Relaxed structures: MgCdCl2

The crystal structure of MgCdCl2 was changed from R-3m to P63/mmc or C2/m. The composition was held, and the atoms and the lattice relaxed within each structure's symmetry.

MgCdCl2 (R-3m), unstable to distortion according to a learned potential, relaxed in rVV10 (our DFT code):
{"group": "R-3m", "cell": {"a": 3.599, "c": 29.799}, "sites": [["Cd", "3b", 0, 0, 0.5], ["Cl", "6c", 0, 0, 0.3803], ["Mg", "3a", 0, 0, 0]]}

MgCdCl2 (R-3m), unstable to distortion according to a learned potential, relaxed in optB86b-vdW (VASP):
{"group": "R-3m", "cell": {"a": 3.568, "c": 29.951}, "sites": [["Cd", "3b", 0, 0, 0.5], ["Cl", "6c", 0, 0, 0.38], ["Mg", "3a", 0, 0, 0]]}

MgCdCl2 (R-3m), unstable to distortion according to a learned potential, relaxed in r2SCAN+rVV10 (VASP):
{"group": "R-3m", "cell": {"a": 3.534, "c": 29.644}, "sites": [["Cd", "3b", 0, 0, 0.5], ["Cl", "6c", 0, 0, 0.3804], ["Mg", "3a", 0, 0, 0]]}

MgCdCl2 (R-3m), unstable to distortion according to a learned potential, relaxed in vdW-DF-C09 (SIESTA):
{"group": "R-3m", "cell": {"a": 3.495, "c": 28.41}, "sites": [["Cd", "3b", 0, 0, 0.5], ["Cl", "6c", 0, 0, 0.3838], ["Mg", "3a", 0, 0, 0]]}

MgCdCl2 (P63/mmc), unstable to distortion according to a learned potential, relaxed in optB86b-vdW (VASP):
{"group": "P6_3/mmc", "cell": {"a": 3.568, "c": 19.97}, "sites": [["Cd", "2c", "1/3", "2/3", 0.25], ["Cl", "4f", "1/3", "2/3", 0.07], ["Mg", "2a", 0, 0, 0]]}

MgCdCl2 (P63/mmc), unstable to distortion according to a learned potential, relaxed in r2SCAN+rVV10 (VASP):
{"group": "P6_3/mmc", "cell": {"a": 3.534, "c": 19.765}, "sites": [["Cd", "2c", "1/3", "2/3", 0.25], ["Cl", "4f", "1/3", "2/3", 0.0706], ["Mg", "2a", 0, 0, 0]]}

MgCdCl2 (P63/mmc), unstable to distortion according to a learned potential, relaxed in vdW-DF-C09 (SIESTA):
{"group": "P6_3/mmc", "cell": {"a": 3.493, "c": 18.929}, "sites": [["Cd", "2c", "1/3", "2/3", 0.25], ["Cl", "4f", "1/3", "2/3", 0.0758], ["Mg", "2a", 0, 0, 0]]}

MgCdCl2 (C2/m), relaxed in optB86b-vdW (VASP):
{"group": "C2/m", "cell": {"a": 6.186, "b": 3.572, "c": 9.592, "beta": 102.47}, "sites": [["Cd", "2d", 0, 0.5, 0.5], ["Cl", "4i", 0.2166, 0.5, 0.1492], ["Mg", "2a", 0, 0, 0]]}

MgCdCl2 (C2/m), relaxed in r2SCAN+rVV10 (VASP):
{"group": "C2/m", "cell": {"a": 6.127, "b": 3.538, "c": 9.542, "beta": 102.49}, "sites": [["Cd", "2d", 0, 0.5, 0.5], ["Cl", "4i", 0.2171, 0.5, 0.1498], ["Mg", "2a", 0, 0, 0]]}

MgCdCl2 (C2/m), relaxed in vdW-DF-C09 (SIESTA):
{"group": "C2/m", "cell": {"a": 6.08, "b": 3.511, "c": 8.963, "beta": 103.05}, "sites": [["Cd", "2d", 0, 0.5, 0.5], ["Cl", "4i", 0.2212, 0.5, 0.1639], ["Mg", "2a", 0, 0, 0]]}
